Relaxed structures: In4Ga2PAs5

One point defect at a time was put into In4Ga2PAs5: As vacancy (site 2 of 5); As vacancy (site 4 of 5); In vacancy (site 3 of 4). The perfect cell has 24 atoms. Its lattice was held, and the atoms relaxed.

In4Ga2PAs5 (Pmm2), relaxed in r2SCAN+rVV10:
{"group": "Pmm2", "cell": {"a": 4.163, "b": 4.17, "c": 17.779}, "sites": [["As", "1b", 0, 0.5, 0.1521], ["As", "1b", 0, 0.5, 0.5061], ["As", "1c", 0.5, 0, 0.0009], ["As", "1c", 0.5, 0, 0.3294], ["As", "1c", 0.5, 0, 0.6831], ["Ga", "1d", 0.5, 0.5, 0.0763], ["Ga", "1d", 0.5, 0.5, 0.7585], ["In", "1a", 0, 0, 0.241], ["In", "1a", 0, 0, 0.5942], ["In", "1a", 0, 0, 0.912], ["In", "1d", 0.5, 0.5, 0.4176], ["P", "1b", 0, 0.5, 0.8289]]}

A neutral As vacancy (site 2 of 5) in In4Ga2PAs5 (Pmm2), 24-atom cell, relaxed in r2SCAN:
23
Lattice="-4.189 4.177 0 4.189 4.177 0 0 4.177 -17.8576" pbc="T T T"
As -0.101 4.29 -17.681
As 0.099 8.468 -17.679
Ga -2.096 8.961 -16.809
Ga 2.095 8.722 -15.947
As 2.09 6.352 -15.01
In -0.275 5.979 -13.754
In 0.258 10.157 -13.745
As 0.033 3.923 -12.115
As -0.043 8.094 -12.116
In 2.09 8.159 -10.537
In -2.099 8.285 -10.476
As -2.099 6.135 -8.929
As 2.091 6.165 -8.837
In 0.029 2.052 -7.287
In -0.037 6.229 -7.288
As -0.001 4.157 -5.661
As -0.005 8.333 -5.661
Ga -2.097 4.196 -4.294
Ga 2.092 4.198 -4.288
P -2.097 6.299 -2.989
P 2.093 6.31 -2.996
In -0.01 2.19 -1.486
In 0.006 6.366 -1.487

A neutral As vacancy (site 2 of 5) in In4Ga2PAs5 (Pmm2), 24-atom cell, relaxed in PBEsol:
23
Lattice="-4.1787 4.1675 0 4.1787 4.1675 0 0 4.1675 -17.7806" pbc="T T T"
As -0.119 4.278 -17.587
As 0.116 8.447 -17.585
Ga -2.091 8.964 -16.744
Ga 2.089 8.732 -15.852
As 2.084 6.361 -14.933
In -0.292 5.95 -13.717
In 0.275 10.119 -13.708
As 0.038 3.899 -12.083
As -0.047 8.06 -12.083
In 2.085 8.128 -10.512
In -2.093 8.274 -10.438
As -2.094 6.115 -8.91
As 2.086 6.153 -8.798
In 0.037 2.046 -7.258
In -0.045 6.213 -7.259
As 0 4.145 -5.635
As -0.006 8.312 -5.635
Ga -2.092 4.186 -4.268
Ga 2.087 4.195 -4.258
P -2.092 6.284 -2.97
P 2.087 6.3 -2.969
In -0.005 2.181 -1.467
In 0.001 6.348 -1.468

A neutral As vacancy (site 2 of 5) in In4Ga2PAs5 (Pmm2), 24-atom cell, relaxed in r2SCAN+rVV10:
23
Lattice="-4.17 4.1629 0 4.17 4.1629 0 0 4.1629 -17.7786" pbc="T T T"
As -0.108 4.265 -17.587
As 0.098 8.427 -17.588
Ga -2.09 8.921 -16.714
Ga 2.079 8.689 -15.873
As 2.083 6.333 -14.928
In -0.295 5.972 -13.703
In 0.296 10.133 -13.709
As 0.036 3.915 -12.078
As -0.041 8.081 -12.077
In 2.083 8.128 -10.503
In -2.088 8.273 -10.439
As -2.088 6.119 -8.906
As 2.082 6.15 -8.796
In 0.036 2.047 -7.258
In -0.043 6.21 -7.258
As -0.002 4.142 -5.636
As -0.006 8.305 -5.635
Ga -2.089 4.177 -4.273
Ga 2.081 4.183 -4.265
P -2.089 6.272 -2.973
P 2.081 6.285 -2.976
In -0.01 2.172 -1.47
In 0.001 6.335 -1.469

A neutral As vacancy (site 4 of 5) in In4Ga2PAs5 (Pmm2), 24-atom cell, relaxed in r2SCAN:
23
Lattice="-4.189 4.177 0 4.189 4.177 0 0 4.177 -17.8576" pbc="T T T"
As -0.007 8.31 -17.822
As -0.023 12.487 -17.822
Ga -2.11 8.366 -16.459
Ga 2.079 8.363 -16.423
As -2.11 6.325 -15.043
As 2.079 6.279 -15.042
In -0.016 6.375 -13.421
In -0.014 10.552 -13.421
As -0.266 4.311 -11.765
As 0.236 8.488 -11.765
In 2.079 4.739 -10.804
In -2.11 4.811 -9.631
As 2.079 6.393 -8.817
In -4.064 5.996 -7.453
In -0.155 5.996 -7.453
As 0.017 3.935 -5.8
As -0.047 8.112 -5.8
Ga -2.11 3.976 -4.432
Ga 2.079 4.053 -4.388
P -2.11 6.119 -3.133
P 2.079 6.133 -3.089
In 0.001 2.023 -1.595
In -0.031 6.2 -1.595

A neutral As vacancy (site 4 of 5) in In4Ga2PAs5 (Pmm2), 24-atom cell, relaxed in PBEsol:
23
Lattice="-4.1787 4.1675 0 4.1787 4.1675 0 0 4.1675 -17.7806" pbc="T T T"
As -0.007 8.286 -17.749
As -0.024 12.453 -17.749
Ga -2.104 8.342 -16.39
Ga 2.074 8.344 -16.349
As -2.104 6.305 -14.97
As 2.074 6.255 -14.975
In -0.012 6.343 -13.356
In -0.018 10.51 -13.356
As -0.284 4.284 -11.704
As 0.254 8.451 -11.704
In 2.074 4.717 -10.766
In -2.104 4.828 -9.604
As 2.074 6.394 -8.791
In -4.052 5.994 -7.415
In -0.157 5.994 -7.415
As 0.014 3.933 -5.777
As -0.044 8.101 -5.777
Ga -2.104 3.975 -4.41
Ga 2.074 4.058 -4.368
P -2.104 6.111 -3.126
P 2.074 6.125 -3.074
In 0.004 2.016 -1.592
In -0.034 6.183 -1.592

A neutral As vacancy (site 4 of 5) in In4Ga2PAs5 (Pmm2), 24-atom cell, relaxed in r2SCAN+rVV10:
23
Lattice="-4.17 4.1629 0 4.17 4.1629 0 0 4.1629 -17.7786" pbc="T T T"
As -0.005 8.28 -17.742
As -0.024 12.443 -17.742
Ga -2.1 8.333 -16.384
Ga 2.07 8.333 -16.345
As -2.1 6.299 -14.97
As 2.07 6.25 -14.974
In -0.013 6.34 -13.353
In -0.017 10.503 -13.353
As -0.271 4.282 -11.701
As 0.241 8.445 -11.701
In 2.07 4.709 -10.742
In -2.1 4.81 -9.588
As 2.07 6.384 -8.778
In -4.032 5.988 -7.431
In -0.168 5.988 -7.431
As 0.018 3.931 -5.783
As -0.048 8.094 -5.783
Ga -2.1 3.964 -4.422
Ga 2.07 4.048 -4.374
P -2.1 6.1 -3.129
P 2.07 6.117 -3.078
In 0.003 2.016 -1.59
In -0.033 6.179 -1.59

A neutral In vacancy (site 3 of 4) in In4Ga2PAs5 (Pmm2), 24-atom cell, relaxed in r2SCAN:
23
Lattice="-4.189 4.177 0 4.189 4.177 0 0 4.177 -17.8576" pbc="T T T"
Ga -2.094 8.354 -16.497
Ga 2.094 8.354 -16.497
As -2.084 6.265 -15.126
As 2.084 6.265 -15.126
In 0 6.265 -13.488
In 0 10.442 -13.529
As 0 4.156 -11.921
As 0 8.375 -11.921
In -2.094 8.354 -10.284
In 2.094 8.354 -10.284
As -1.897 6.265 -8.686
As 1.897 6.265 -8.686
In 0 2.088 -7.341
As 0 4.258 -5.757
As 0 8.273 -5.757
Ga -2.094 4.177 -4.41
Ga 2.094 4.177 -4.41
P -2.104 6.265 -3.105
P 2.104 6.265 -3.105
In 0 2.088 -1.612
In 0 6.265 -1.629
As 0 4.181 -0.007
As 0 8.35 -0.007

A neutral In vacancy (site 3 of 4) in In4Ga2PAs5 (Pmm2), 24-atom cell, relaxed in PBEsol:
23
Lattice="-4.1787 4.1675 0 4.1787 4.1675 0 0 4.1675 -17.7806" pbc="T T T"
Ga -2.089 8.335 -16.432
Ga 2.089 8.335 -16.432
As -2.064 6.251 -15.035
As 2.064 6.251 -15.035
In 0 10.419 -13.441
In 0 6.251 -13.35
As 0 4.126 -11.78
As 0 8.376 -11.78
In -2.089 8.335 -10.123
In 2.089 8.335 -10.123
As -1.757 6.251 -8.477
As 1.757 6.251 -8.477
In 0 2.084 -7.298
As 0 4.403 -5.883
As 0 8.1 -5.883
Ga -2.089 4.167 -4.505
Ga 2.089 4.167 -4.505
P -2.128 6.251 -3.182
P 2.128 6.251 -3.182
In 0 6.251 -1.718
In 0 2.084 -1.642
As 0 4.188 -0.044
As 0 8.314 -0.044
